Co2NiPd5 (P2/m)

This crystal was built from CoNi3 (R-3m; itself made from Ni3Fe by substitution) by replacing 83.3% of the Ni by Pd in an ordered pattern.

PBEsol: plane-wave DFT (VASP), gave the structure
MACE-MPA-0: machine-learned potential, relaxed for itself
mBEEF: meta-GGA DFT (VASP), at the PBEsol geometry

Computing times, on virtual CPUs of a shared AMD EPYC server
Method | k-points | One run
PBEsol (VASP) | 15×9×5 | 4 min on 12 CPUs
mBEEF (VASP) | 15×9×5 | 22 min on 16 CPUs
MACE-MPA-0 | n/a | 1 s on 1 CPU
One run is the wall time to compute the 8-atom cell from scratch, at fixed geometry with those k-points, plus any analysis of its bands, orbitals and charges, which differs between methods.

mBEEF is a meta-GGA that was fitted to molecules, solids and adsorption together. The density of states is a broadened average over interpolated bands, and can be 20% or more from the value at the Fermi level itself. The spins were started parallel, and another order may lie lower.

Property | PBEsol | MACE-MPA-0 | mBEEF
Formation energy (eV/atom) | 0.056 | 0.055 | n/a
Spin moment per atom (μB) | 0.76 | n/a | 0.81
Volume per atom (Å³) | 13.21 | 13.98 | n/a
Bulk modulus (GPa) | n/a | 167 | n/a
Density of states within 0.4 eV of E_F (states/eV per atom) | 1.26 | n/a | 0.84

It has no band gap in PBEsol, and the states at the Fermi level are mainly Pd d and Co d.

At 0 K, MACE-MPA-0 finds it unstable, with imaginary vibration at the zone centre (down to 60i cm⁻¹). In PBEsol it is unstable against its elements.

data_Co2NiPd5
_symmetry_space_group_name_H-M 'P2/m'
_symmetry_Int_Tables_number 10
_cell_length_a 4.604
_cell_length_b 2.676
_cell_length_c 8.723
_cell_angle_alpha 90
_cell_angle_beta 100.55
_cell_angle_gamma 90
loop_
_atom_site_label
_atom_site_fract_x
_atom_site_fract_y
_atom_site_fract_z
Co1 0 0 0
Co2 0.5 0.5 0
Pd1 0.7469 0 0.2387
Pd2 0.2524 0.5 0.2432
Pd3 0 0.5 0.5
Ni1 0.5 0 0.5